Computed properties of InGaS3 (R-3)

InGaS3 was built from InGaO3 (R-3; itself made from In2O3 by substitution) by replacing O by S.

Method
The geometry is from PBE (our DFT code, 420 eV cutoff) under symmetry constraints. Single-point runs followed with the hybrid PBE0@PBE (GPAW). Values from the machine-learned potential MACE-MPA-0 follow a separate relaxation.

Computing times, on virtual CPUs of a shared Intel Xeon (Granite Rapids) server
Method | k-points | One run
PBE (our DFT code) | 7×7×7 | 1.9 min on 1 CPU
PBE0@PBE (GPAW) | 4×4×4 | not given
MACE-MPA-0 | n/a | under 1 s on 1 CPU
One run is the wall time to compute the 10-atom cell from scratch, at fixed geometry with those k-points, plus any analysis of its bands, orbitals and charges, which differs between methods.

The PBE0@PBE k-mesh misses a band edge, which was reached by a step of 0.10 eV along the PBE bands. The formation energy's elemental references include the S8 molecule.

Structure
The crystal is trigonal (R-3). Its primitive cell in POSCAR format:
InGaS3
1.0
3.2115 1.8542 5.8137
-3.2115 1.8542 5.8137
0 -3.7083 5.8137
S Ga In
6 2 2
Direct
0.0547 0.7277 0.457
0.7277 0.457 0.0547
0.457 0.0547 0.7277
0.9453 0.2723 0.543
0.543 0.9453 0.2723
0.2723 0.543 0.9453
0.6512 0.6512 0.6512
0.3488 0.3488 0.3488
0.8601 0.8601 0.8601
0.1399 0.1399 0.1399

Stability
At 0 K, PBE finds no imaginary vibration at the zone centre.

Properties
Property | Method and value
Band gap (eV) | PBE gives 0.25, PBE0@PBE gives 1.70
Formation energy (eV/atom) | PBE gives −0.510, MACE-MPA-0 gives −0.490
Volume per atom (Å³) | PBE gives 20.77, MACE-MPA-0 gives 20.66
Bulk modulus (GPa) | PBE gives 76, MACE-MPA-0 gives 79
Shear modulus (GPa) | PBE gives 25, MACE-MPA-0 gives 21

Local-orbital BLYP in the program SIESTA disagrees on the volume per atom, giving 22.69 Å³.

Experiment
A sample of this composition has been made, with a cell that fits P65 (Toksumakov et al., 2022).